Relaxed structures: Zr3GeO8

Shear strain was applied to Zr3GeO8 between [001] and [110]. The strain is the decrease of the right angle between them, in hundredths of a radian. Only the atoms relaxed in the strained cells.

Zr3GeO8 (I-42m), relaxed in MS0 (VASP):
{"group": "I-42m", "cell": {"a": 5.012, "c": 10.53}, "sites": [["Ge", "2b", 0, 0, 0.5], ["O", "8i", 0.196, 0.196, 0.8395], ["O", "8i", 0.2134, 0.2134, 0.5878], ["Zr", "2a", 0, 0, 0], ["Zr", "4d", 0, 0.5, 0.25]]}

Zr3GeO8 (I-42m), +0.75% shear strain between [001] and [110], relaxed in r2SCAN (our DFT code):
{"group": "Cm", "cell": {"a": 7.092, "b": 7.092, "c": 6.311, "beta": 123.76}, "sites": [["Ge", "2a", 0.0006, 0.5, 0], ["O", "2a", 0.0376, 0, 0.6808], ["O", "2a", 0.145, 0.5, 0.6799], ["O", "2a", 0.3015, 0.5, 0.1774], ["O", "2a", 0.375, 0, 0.1773], ["O", "4b", 0.1591, 0.1961, 0.3196], ["O", "4b", 0.4128, 0.2132, 0.8227], ["Zr", "2a", 0.0001, 0, 0], ["Zr", "4b", 0.4981, 0.2494, 0.5]]}

Zr3GeO8 (I-42m), +0.75% shear strain between [001] and [110], relaxed in PBEsol (our DFT code):
{"group": "Cm", "cell": {"a": 7.071, "b": 7.071, "c": 6.278, "beta": 123.84}, "sites": [["Ge", "2a", 0.0006, 0.5, 0], ["O", "2a", 0.0398, 0, 0.6828], ["O", "2a", 0.1449, 0.5, 0.6821], ["O", "2a", 0.3044, 0.5, 0.1804], ["O", "2a", 0.3752, 0, 0.1804], ["O", "4b", 0.1581, 0.1973, 0.3175], ["O", "4b", 0.4111, 0.2146, 0.8197], ["Zr", "2a", 0.0001, 0, 0], ["Zr", "4b", 0.4982, 0.2494, 0.5]]}

Zr3GeO8 (I-42m), +0.75% shear strain between [001] and [110], relaxed in MS0 (VASP):
{"group": "Cm", "cell": {"a": 7.088, "b": 7.088, "c": 6.325, "beta": 123.65}, "sites": [["Ge", "2a", 0.0005, 0.5, 0.0001], ["O", "2a", 0.0369, 0, 0.6795], ["O", "2a", 0.1445, 0.5, 0.6785], ["O", "2a", 0.3007, 0.5, 0.1756], ["O", "2a", 0.3739, 0, 0.1755], ["O", "4b", 0.1597, 0.196, 0.3209], ["O", "4b", 0.4139, 0.2134, 0.8246], ["Zr", "2a", 0.0001, 0, 0], ["Zr", "4b", 0.4981, 0.2494, 0.5]]}

Zr3GeO8 (I-42m), +1.5% shear strain between [001] and [110], relaxed in r2SCAN (our DFT code):
{"group": "Cm", "cell": {"a": 7.093, "b": 7.092, "c": 6.289, "beta": 123.46}, "sites": [["Ge", "2a", 0.0012, 0.5, 0.0002], ["O", "2a", 0.0389, 0, 0.6811], ["O", "2a", 0.1459, 0.5, 0.6793], ["O", "2a", 0.3012, 0.5, 0.1775], ["O", "2a", 0.3746, 0, 0.1773], ["O", "4b", 0.1584, 0.196, 0.3196], ["O", "4b", 0.4144, 0.2132, 0.8229], ["Zr", "2a", 0.0001, 0, 0.9999], ["Zr", "4b", 0.4963, 0.2489, 0.4999]]}

Zr3GeO8 (I-42m), +1.5% shear strain between [001] and [110], relaxed in PBEsol (our DFT code):
{"group": "Cm", "cell": {"a": 7.071, "b": 7.071, "c": 6.256, "beta": 123.55}, "sites": [["Ge", "2a", 0.0012, 0.5, 0.0002], ["O", "2a", 0.0411, 0, 0.683], ["O", "2a", 0.1458, 0.5, 0.6816], ["O", "2a", 0.3041, 0.5, 0.1805], ["O", "2a", 0.3748, 0, 0.1804], ["O", "4b", 0.1575, 0.1972, 0.3175], ["O", "4b", 0.4125, 0.2146, 0.8199], ["Zr", "2a", 0.0001, 0, 0.9999], ["Zr", "4b", 0.4964, 0.2489, 0.4999]]}

Zr3GeO8 (I-42m), +1.5% shear strain between [001] and [110], relaxed in MS0 (VASP):
{"group": "Cm", "cell": {"a": 7.088, "b": 7.088, "c": 6.303, "beta": 123.35}, "sites": [["Ge", "2a", 0.001, 0.5, 0.0001], ["O", "2a", 0.0382, 0, 0.6799], ["O", "2a", 0.1453, 0.5, 0.6779], ["O", "2a", 0.3004, 0.5, 0.1757], ["O", "2a", 0.3735, 0, 0.1754], ["O", "4b", 0.159, 0.1959, 0.321], ["O", "4b", 0.4156, 0.2134, 0.8247], ["Zr", "2a", 0.0001, 0, 0.9999], ["Zr", "4b", 0.4961, 0.2488, 0.4999]]}

Zr3GeO8 (I-42m), +2.25% shear strain between [001] and [110], relaxed in r2SCAN (our DFT code):
{"group": "Cm", "cell": {"a": 7.093, "b": 7.092, "c": 6.267, "beta": 123.17}, "sites": [["Ge", "2a", 0.0019, 0.5, 0.0004], ["O", "2a", 0.0401, 0, 0.6813], ["O", "2a", 0.1467, 0.5, 0.6787], ["O", "2a", 0.3009, 0.5, 0.1776], ["O", "2a", 0.3742, 0, 0.1773], ["O", "4b", 0.1578, 0.196, 0.3196], ["O", "4b", 0.4159, 0.2132, 0.8232], ["Zr", "2a", 0.0001, 0, 0.9998], ["Zr", "4b", 0.4944, 0.2483, 0.4997]]}

Zr3GeO8 (I-42m), +2.25% shear strain between [001] and [110], relaxed in PBEsol (our DFT code):
{"group": "Cm", "cell": {"a": 7.071, "b": 7.071, "c": 6.234, "beta": 123.25}, "sites": [["Ge", "2a", 0.0019, 0.5, 0.0004], ["O", "2a", 0.0422, 0, 0.6832], ["O", "2a", 0.1466, 0.5, 0.681], ["O", "2a", 0.3038, 0.5, 0.1806], ["O", "2a", 0.3744, 0, 0.1804], ["O", "4b", 0.1569, 0.1972, 0.3175], ["O", "4b", 0.414, 0.2146, 0.8202], ["Zr", "2a", 0.0002, 0, 0.9998], ["Zr", "4b", 0.4946, 0.2483, 0.4997]]}

Zr3GeO8 (I-42m), +2.25% shear strain between [001] and [110], relaxed in MS0 (VASP):
{"group": "Cm", "cell": {"a": 7.088, "b": 7.088, "c": 6.281, "beta": 123.05}, "sites": [["Ge", "2a", 0.0015, 0.5, 0.0001], ["O", "2a", 0.0396, 0, 0.6802], ["O", "2a", 0.1461, 0.5, 0.6772], ["O", "2a", 0.3, 0.5, 0.1757], ["O", "2a", 0.3732, 0, 0.1755], ["O", "4b", 0.1584, 0.1958, 0.321], ["O", "4b", 0.4173, 0.2134, 0.825], ["Zr", "2a", 0.0002, 0, 0.9999], ["Zr", "4b", 0.4942, 0.2483, 0.4997]]}
